Relaxed structures: Au3In3Sb2

In Au3In3Sb2, a fraction x of the In atoms was replaced by Ga. Every composition used one cell of 8 atoms with 3 of these sites, and the atoms and the lattice relaxed.

Au3In3Sb2 (Pmm2), relaxed in PBE (VASP):
{"group": "Pmm2", "cell": {"a": 5.005, "b": 8.542, "c": 4.929}, "sites": [["Au", "1b", 0, 0.5, 0.2636], ["Au", "2h", 0.5, 0.3199, 0.0264], ["In", "1c", 0.5, 0, 0.1295], ["In", "2g", 0, 0.2693, 0.7946], ["Sb", "1a", 0, 0, 0.445], ["Sb", "1d", 0.5, 0.5, 0.5199]]}
